Relaxed structures: Li2BrI

Films of Li2BrI with (010) faces were cut to different thicknesses. Each has the bulk's composition, and bare surfaces. Indices refer to the conventional cell of the ordered crystal (Cm). The in-plane lattice was held at the bulk's, and all atoms relaxed.

The (010) surface of Li2BrI (Cm), 4.3 Å film, relaxed in HSE06:
16
Lattice="7.5005 0.0054 0 -2.6403 14.1176 0 0 0 15.1547" pbc="T T F"
I 3.26 12.783 5.988
I 3.352 2.484 6.061
Br 0.807 5.98 6.838
Br -1.715 9.301 6.76
Li 1.116 14.091 6.869
Li 1.232 3.621 7.233
Li 3.749 10.507 7.294
Li 0.111 0.031 7.525
Li -1.209 7.09 7.63
Li 5.07 3.448 7.861
Li -0.088 10.68 7.922
Li 2.436 7.032 8.285
Br -0.513 13.038 8.317
Br -0.395 2.242 8.395
I 2.032 9.543 9.094
I 4.58 5.724 9.167

The (010) surface of Li2BrI (Cm), 4.3 Å film, relaxed in PBEsol:
16
Lattice="7.421 -0.0003 0 -2.6229 13.9708 0 0 0 15.1547" pbc="T T F"
I 3.107 12.588 6.086
I 3.165 2.351 6.161
Br 5.608 9.126 6.79
Br 0.67 5.811 6.864
Li 0.245 0.142 7.189
Li 3.84 0.038 7.297
Li 5.144 3.557 7.517
Li 0.006 10.585 7.514
Li 1.317 3.6 7.641
Li 3.833 10.543 7.638
Li 2.529 7.024 7.857
Li -1.067 7.127 7.966
Br -0.641 12.796 8.29
Br 6.92 2.141 8.365
I 1.854 9.336 8.994
I 4.419 5.602 9.068

The (010) surface of Li2BrI (Cm), 4.3 Å film, relaxed in r2SCAN:
16
Lattice="7.4916 -0.0023 0 -2.6518 14.1169 0 0 0 15.1547" pbc="T T F"
I 3.17 12.736 6.036
I 3.249 2.413 6.103
Br 0.719 5.912 6.848
Br 5.701 9.248 6.779
Li 3.835 0.017 7.144
Li 0.195 0.099 7.305
Li 1.295 3.631 7.49
Li 3.817 10.597 7.515
Li 5.143 3.538 7.64
Li -0.031 10.69 7.664
Li -1.131 7.158 7.85
Li 2.509 7.075 8.011
Br -0.607 12.97 8.307
Br 7.026 2.189 8.376
I 4.496 5.677 9.119
I 1.923 9.471 9.051

The (010) surface of Li2BrI (Cm), 6.5 Å film, relaxed in HSE06:
24
Lattice="7.5005 0.0054 0 -2.6403 14.1176 0 0 0 17.3095" pbc="T T F"
I 3.408 2.436 6.34
I 3.516 13.112 6.325
Br 0.903 5.956 6.547
Br -1.46 9.539 6.535
Li -1.209 7.13 6.804
Li 3.831 10.508 6.763
Li 1.03 13.954 6.839
Li 1.028 3.543 6.866
Br -0.326 2.443 8.655
Li 4.712 3.192 8.655
I 4.684 5.96 8.655
Li 2.024 6.714 8.655
I 2.178 9.489 8.655
Li -0.434 10.424 8.655
Br -0.383 12.998 8.655
Li 4.727 14 8.655
Li 1.028 3.543 10.443
Li -1.209 7.13 10.506
Li 3.831 10.508 10.546
Li 1.03 13.954 10.471
Br 0.903 5.956 10.763
Br -1.46 9.539 10.774
I 3.408 2.436 10.969
I 3.516 13.112 10.984

The (010) surface of Li2BrI (Cm), 6.5 Å film, relaxed in PBEsol:
24
Lattice="7.421 -0.0003 0 -2.6229 13.9708 0 0 0 17.3095" pbc="T T F"
I 3.383 2.418 6.343
I 3.482 12.988 6.327
Br 0.914 5.901 6.54
Br -1.433 9.458 6.527
Li -1.197 7.057 6.81
Li 3.775 10.392 6.769
Li 0.997 13.796 6.843
Li 1.004 3.496 6.87
Br -0.338 2.41 8.655
Li 4.644 3.139 8.655
I 4.634 5.888 8.655
Li 1.994 6.629 8.655
I 2.137 9.381 8.655
Li -0.454 10.31 8.655
Br -0.406 12.855 8.655
Li 4.651 13.84 8.655
Li 1.004 3.496 10.44
Li -1.197 7.057 10.5
Li 3.775 10.392 10.541
Li 0.997 13.796 10.466
Br 0.914 5.901 10.77
Br -1.433 9.458 10.782
I 3.383 2.418 10.967
I 3.482 12.988 10.982

The (010) surface of Li2BrI (Cm), 6.5 Å film, relaxed in r2SCAN:
24
Lattice="7.4916 -0.0023 0 -2.6518 14.1169 0 0 0 17.3095" pbc="T T F"
I 3.4 2.433 6.328
I 3.513 13.114 6.311
Br 0.903 5.957 6.539
Br -1.457 9.547 6.527
Li 3.812 10.499 6.745
Li 1.009 3.536 6.847
Li -1.215 7.13 6.788
Li 1.008 13.938 6.816
Br -0.335 2.442 8.655
Li 4.694 3.179 8.655
I 4.675 5.953 8.655
Li 2.014 6.707 8.655
I 2.165 9.485 8.655
Li -0.448 10.425 8.655
Br -0.395 12.993 8.655
Li 4.709 13.992 8.655
Li 1.009 3.536 10.462
Li -1.215 7.13 10.521
Li 1.008 13.938 10.493
Li 3.812 10.499 10.565
Br 0.903 5.957 10.77
Br -1.457 9.547 10.783
I 3.4 2.433 10.982
I 3.513 13.114 10.998

The (010) surface of Li2BrI (Cm), 8.6 Å film, relaxed in HSE06:
32
Lattice="7.5005 0.0054 0 -2.6403 14.1176 0 0 0 19.4642" pbc="T T F"
I 3.507 13.103 6.232
I 3.465 2.438 6.262
Br -1.5 9.553 6.539
Br 0.929 5.963 6.556
Li 3.8 10.53 6.837
Li -1.158 7.169 6.884
Li 1.087 13.988 6.942
Li 1.146 3.57 6.953
Li 4.835 3.242 8.476
Li 4.757 14.025 8.482
Li 2.07 6.736 8.61
Li -0.477 10.45 8.617
Br -0.247 2.459 8.687
I 4.734 5.992 8.716
I 2.13 9.491 8.698
Br -0.394 13.011 8.685
I 3.413 13.051 10.749
I 3.451 2.432 10.766
Li 0.843 3.391 10.847
Br 0.926 5.952 10.779
Br -1.567 9.517 10.777
Li 0.75 13.795 10.855
Li 6.077 6.966 10.982
Li 3.515 10.301 10.988
Li 2.407 6.929 12.522
Li -0.174 10.629 12.512
Li 0.162 0.11 12.58
Li 5.121 3.471 12.627
Br -0.18 2.494 12.925
Br -0.391 13.022 12.908
I 4.827 6.044 13.232
I 2.145 9.497 13.202

The (010) surface of Li2BrI (Cm), 8.6 Å film, relaxed in PBEsol:
32
Lattice="7.421 -0.0003 0 -2.6229 13.9708 0 0 0 19.4642" pbc="T T F"
I 3.48 12.979 6.241
I 3.44 2.414 6.268
Br -1.475 9.473 6.534
Br 0.935 5.908 6.552
Li -1.146 7.1 6.91
Li 3.745 10.417 6.864
Li 1.131 3.528 6.981
Li 1.066 13.832 6.972
Li 4.772 3.195 8.482
Li 4.69 13.869 8.493
Li 2.039 6.655 8.615
Li -0.496 10.336 8.625
Br -0.255 2.426 8.711
I 4.677 5.922 8.736
I 2.086 9.386 8.722
Br -0.409 12.868 8.711
I 3.398 2.401 10.742
I 3.365 12.907 10.728
Li 0.816 3.351 10.839
Br 0.903 5.882 10.753
Br -1.566 9.411 10.753
Li 0.728 13.64 10.849
Li 6.002 6.884 10.971
Li 3.461 10.181 10.982
Li 2.377 6.847 12.492
Li -0.18 10.513 12.483
Li 0.165 0.115 12.554
Li 5.056 3.431 12.6
Br -0.164 2.488 12.93
Br -0.376 12.893 12.913
I 4.792 5.994 13.224
I 2.128 9.4 13.196

The (010) surface of Li2BrI (Cm), 8.6 Å film, relaxed in r2SCAN:
32
Lattice="7.4916 -0.0023 0 -2.6518 14.1169 0 0 0 19.4642" pbc="T T F"
I 3.459 2.436 6.247
I 3.508 13.106 6.219
Br 0.928 5.963 6.545
Br -1.498 9.562 6.529
Li 3.781 10.52 6.817
Li 1.127 3.562 6.931
Li -1.166 7.17 6.863
Li 1.068 13.973 6.921
Li 4.821 3.233 8.477
Li 4.741 14.018 8.487
Li 2.059 6.727 8.61
Li -0.493 10.449 8.622
Br -0.252 2.459 8.691
I 4.725 5.987 8.714
I 2.114 9.486 8.696
Br -0.405 13.006 8.689
I 3.439 2.427 10.768
Li 0.833 3.391 10.842
Br 0.921 5.948 10.776
Br -1.578 9.518 10.774
I 3.399 13.046 10.751
Li 0.734 13.786 10.854
Li 6.066 6.96 10.977
Li 3.495 10.291 10.988
Li 2.394 6.914 12.543
Li -0.199 10.62 12.533
Li 0.16 0.111 12.601
Li 5.106 3.462 12.647
Br -0.172 2.503 12.935
Br -0.398 13.021 12.919
I 4.834 6.048 13.246
I 2.133 9.494 13.217

The (010) surface of Li2BrI (Cm), 10.8 Å film, relaxed in HSE06:
40
Lattice="7.5005 0.0054 0 -2.6403 14.1176 0 0 0 21.619" pbc="T T F"
I 3.447 2.431 6.281
I 3.544 13.141 6.251
Br -1.439 9.582 6.54
Br 0.957 5.972 6.569
Li -1.131 7.186 6.819
Li 3.855 10.555 6.768
Li 1.129 3.576 6.949
Li 1.099 13.982 6.929
Li 4.8 3.237 8.514
Li 4.776 14.043 8.528
I 4.736 5.993 8.611
Li 2.079 6.741 8.649
I 2.179 9.503 8.608
Li -0.425 10.456 8.646
Br -0.274 2.47 8.681
Br -0.375 13.013 8.682
I 3.419 2.438 10.809
Li 0.79 3.397 10.809
Br 0.922 5.959 10.809
Li 6.083 6.981 10.809
Br -1.493 9.542 10.809
Li 3.599 10.332 10.809
I 3.459 13.091 10.809
Li 0.766 13.797 10.809
Br -0.274 2.47 12.938
Br -0.375 13.013 12.937
I 4.736 5.993 13.008
Li 2.079 6.741 12.97
I 2.179 9.503 13.011
Li -0.425 10.456 12.973
Li 4.8 3.237 13.105
Li 4.776 14.043 13.091
Li 1.129 3.576 14.67
Li 1.099 13.982 14.69
Li -1.131 7.186 14.8
Li 3.855 10.555 14.851
Br 0.957 5.972 15.05
Br -1.439 9.582 15.079
I 3.447 2.431 15.338
I 3.544 13.141 15.368

The (010) surface of Li2BrI (Cm), 10.8 Å film, relaxed in PBEsol:
40
Lattice="7.421 -0.0003 0 -2.6229 13.9708 0 0 0 21.619" pbc="T T F"
I 3.428 2.412 6.301
I 3.516 13.019 6.27
Br -1.414 9.502 6.547
Br 0.971 5.919 6.579
Li -1.116 7.115 6.845
Li 3.798 10.44 6.794
Li 1.114 3.533 6.979
Li 1.078 13.828 6.964
Li 4.737 3.19 8.538
I 4.686 5.924 8.635
I 2.135 9.398 8.632
Li 4.704 13.887 8.551
Br -0.28 2.439 8.706
Li 2.052 6.66 8.67
Li -0.445 10.342 8.666
Br -0.395 12.87 8.707
I 3.369 2.411 10.809
Li 0.769 3.36 10.809
Br 0.914 5.892 10.809
Li 6.02 6.903 10.809
Br -1.487 9.439 10.809
Li 3.548 10.216 10.809
I 3.402 12.95 10.809
Li 0.739 13.646 10.809
Br -0.28 2.439 12.913
Li 2.052 6.66 12.949
Br -0.395 12.87 12.912
I 4.686 5.924 12.984
I 2.135 9.398 12.987
Li -0.445 10.342 12.953
Li 4.737 3.19 13.081
Li 4.704 13.887 13.068
Li 1.114 3.533 14.64
Li 1.078 13.828 14.655
Li -1.116 7.115 14.774
Li 3.798 10.44 14.825
Br 0.971 5.919 15.04
Br -1.414 9.502 15.072
I 3.428 2.412 15.318
I 3.516 13.019 15.349

The (010) surface of Li2BrI (Cm), 10.8 Å film, relaxed in r2SCAN:
40
Lattice="7.4916 -0.0023 0 -2.6518 14.1169 0 0 0 21.619" pbc="T T F"
I 3.542 13.143 6.234
I 3.44 2.428 6.266
Br -1.439 9.591 6.53
Br 0.958 5.973 6.56
Li 3.833 10.544 6.746
Li -1.137 7.187 6.798
Li 1.11 3.568 6.928
Li 1.077 13.965 6.906
Li 4.785 3.228 8.513
Li 4.758 14.037 8.528
I 4.73 5.989 8.611
I 2.163 9.497 8.607
Li -0.44 10.455 8.648
Br -0.28 2.471 8.683
Li 2.071 6.732 8.651
Br -0.389 13.007 8.684
I 3.406 2.433 10.809
Li 0.781 3.398 10.809
Br 0.919 5.956 10.809
Li 6.076 6.978 10.809
Br -1.5 9.543 10.809
Li 3.586 10.327 10.809
I 3.444 13.088 10.809
Li 0.752 13.789 10.809
Br -0.28 2.471 12.936
Br -0.389 13.007 12.935
I 4.73 5.989 13.008
Li 2.071 6.732 12.968
I 2.163 9.497 13.012
Li -0.44 10.455 12.971
Li 4.785 3.228 13.106
Li 4.758 14.037 13.091
Li 1.11 3.568 14.691
Li 1.077 13.965 14.713
Li -1.137 7.187 14.821
Li 3.833 10.544 14.873
Br 0.958 5.973 15.059
Br -1.439 9.591 15.089
I 3.44 2.428 15.353
I 3.542 13.143 15.385
